Relaxed structures: In2GaAlP4

Biaxial strain was applied to In2GaAlP4 in the (100) plane. Positive strain is tensile. The atoms and the rest of the lattice relaxed, so that the only stress is the imposed one.

In2GaAlP4 (I-4), relaxed in revTPSS (VASP):
{"group": "I-4", "cell": {"a": 5.699, "c": 11.311}, "sites": [["Al", "2a", 0, 0, 0], ["Ga", "2c", 0, 0.5, 0.25], ["In", "2b", 0, 0, 0.5], ["In", "2d", 0, 0.5, 0.75], ["P", "8g", 0.2217, 0.2503, 0.1249]]}

In2GaAlP4 (I-4), -2% biaxial strain in the (100) plane, relaxed in PBEsol (VASP):
{"group": "C2", "cell": {"a": 8.02, "b": 11.047, "c": 5.556, "beta": 133.84}, "sites": [["Al", "2a", 0, 0.0004, 0], ["Ga", "2b", 0, 0.75, 0.5], ["In", "2a", 0, 0.4996, 0], ["In", "2b", 0, 0.2499, 0.5], ["P", "4c", 0.2238, 0.875, 0.4742], ["P", "4c", 0.2488, 0.625, 0.9718]]}

In2GaAlP4 (I-4), -1% biaxial strain in the (100) plane, relaxed in PBEsol (VASP):
{"group": "C2", "cell": {"a": 8.018, "b": 11.16, "c": 5.612, "beta": 134.42}, "sites": [["Al", "2a", 0, 0.0002, 0], ["Ga", "2b", 0, 0.75, 0.5], ["In", "2a", 0, 0.4998, 0], ["In", "2b", 0, 0.25, 0.5], ["P", "4c", 0.2237, 0.8749, 0.4742], ["P", "4c", 0.2491, 0.6251, 0.9723]]}

In2GaAlP4 (I-4), +1% biaxial strain in the (100) plane, relaxed in PBEsol (VASP):
{"group": "C2", "cell": {"a": 8.016, "b": 11.385, "c": 5.61, "beta": 134.41}, "sites": [["Al", "2a", 0, 0.9998, 0], ["Ga", "2b", 0, 0.25, 0.5], ["In", "2a", 0, 0.5002, 0], ["In", "2b", 0, 0.75, 0.5], ["P", "4c", 0.2238, 0.1251, 0.4742], ["P", "4c", 0.2492, 0.3749, 0.9725]]}

In2GaAlP4 (I-4), +2% biaxial strain in the (100) plane, relaxed in PBEsol (VASP):
{"group": "C2", "cell": {"a": 8.014, "b": 11.498, "c": 5.549, "beta": 133.82}, "sites": [["Al", "2a", 0, 0.9997, 0], ["Ga", "2b", 0, 0.25, 0.5], ["In", "2a", 0, 0.5003, 0], ["In", "2b", 0, 0.75, 0.5], ["P", "4c", 0.224, 0.1251, 0.4742], ["P", "4c", 0.2491, 0.3749, 0.9722]]}

In2GaAlP4 (I-4), +2% biaxial strain in the (100) plane, relaxed in revTPSS (VASP):
{"group": "C2", "cell": {"a": 8.055, "b": 11.538, "c": 5.577, "beta": 133.8}, "sites": [["Al", "2a", 0, 0.9997, 0], ["Ga", "2b", 0, 0.25, 0.5], ["In", "2a", 0, 0.5003, 0], ["In", "2b", 0, 0.75, 0.5], ["P", "4c", 0.2222, 0.1249, 0.472], ["P", "4c", 0.2495, 0.3751, 0.9708]]}

In2GaAlP4 (I-4), +2% biaxial strain in the (100) plane, other dimensions held, relaxed in PBEsol (VASP):
{"group": "C2", "cell": {"a": 8.098, "b": 11.498, "c": 5.669, "beta": 134.43}, "sites": [["Al", "2a", 0, 0.0001, 0], ["Ga", "2b", 0, 0.75, 0.5], ["In", "2a", 0, 0.4999, 0], ["In", "2b", 0, 0.25, 0.5], ["P", "4c", 0.224, 0.8749, 0.9736], ["P", "4c", 0.2493, 0.6251, 0.5257]]}
